Relaxed structures: Ti2Si3C5

In Ti2Si3C5, one Ti atom in 6 (site 2 of 2) was replaced by Zr, In or Ta. All runs used one cell of 30 atoms, in which the atoms and the lattice relaxed.

Ti2Si3C5 (P3m1), relaxed in PBE (GPAW):
{"group": "P3m1", "cell": {"a": 3.186, "c": 13.196}, "sites": [["C", "1a", 0, 0, 0.0658], ["C", "1a", 0, 0, 0.4452], ["C", "1b", "1/3", "2/3", 0.6348], ["C", "1c", "2/3", "1/3", 0.2538], ["C", "1c", "2/3", "1/3", 0.8506], ["Si", "1a", 0, 0, 0.2078], ["Si", "1a", 0, 0, 0.5916], ["Si", "1c", "2/3", "1/3", 0.3997], ["Ti", "1b", "1/3", "2/3", 0.794], ["Ti", "1c", "2/3", "1/3", 0.0067]]}

Zr substituting for Ti (site 2 of 2) in Ti2Si3C5 (P3m1), 1 in 6, relaxed in PBE (GPAW):
{"group": "P31m", "cell": {"a": 5.545, "c": 13.294}, "sites": [["C", "1a", 0, 0, 0.6271], ["C", "2b", "1/3", "2/3", 0.634], ["C", "3c", 0, 0.3327, 0.0673], ["C", "3c", 0, 0.3344, 0.4434], ["C", "3c", 0, 0.6496, 0.8548], ["C", "3c", 0, 0.6668, 0.2536], ["Si", "3c", 0, 0.3331, 0.2082], ["Si", "3c", 0, 0.3351, 0.5888], ["Si", "3c", 0, 0.6669, 0.3984], ["Ti", "2b", "1/3", "2/3", 0.795], ["Ti", "3c", 0, 0.6647, 0.0095], ["Zr", "1a", 0, 0, 0.7927]]}

In substituting for Ti (site 2 of 2) in Ti2Si3C5 (P3m1), 1 in 6, spin-polarized, relaxed in PBE (GPAW):
{"group": "P31m", "cell": {"a": 5.518, "c": 13.416}, "sites": [["C", "1a", 0, 0, 0.623], ["C", "2b", "1/3", "2/3", 0.6322], ["C", "3c", 0, 0.3321, 0.0694], ["C", "3c", 0, 0.3343, 0.4428], ["C", "3c", 0, 0.6409, 0.859], ["C", "3c", 0, 0.6667, 0.2544], ["In", "1a", 0, 0, 0.7868], ["Si", "3c", 0, 0.3331, 0.2089], ["Si", "3c", 0, 0.3364, 0.587], ["Si", "3c", 0, 0.6669, 0.3979], ["Ti", "2b", "1/3", "2/3", 0.7947], ["Ti", "3c", 0, 0.6621, 0.0094]]}

Ta substituting for Ti (site 2 of 2) in Ti2Si3C5 (P3m1), 1 in 6, spin-polarized, relaxed in PBE (GPAW):
{"group": "P31m", "cell": {"a": 5.527, "c": 13.267}, "sites": [["C", "1a", 0, 0, 0.6325], ["C", "2b", "1/3", "2/3", 0.6335], ["C", "3c", 0, 0.3331, 0.0671], ["C", "3c", 0, 0.3333, 0.4446], ["C", "3c", 0, 0.6642, 0.8514], ["C", "3c", 0, 0.6666, 0.2542], ["Si", "3c", 0, 0.3333, 0.2084], ["Si", "3c", 0, 0.3359, 0.59], ["Si", "3c", 0, 0.6667, 0.3992], ["Ta", "1a", 0, 0, 0.7935], ["Ti", "2b", "1/3", "2/3", 0.7934], ["Ti", "3c", 0, 0.6662, 0.0085]]}
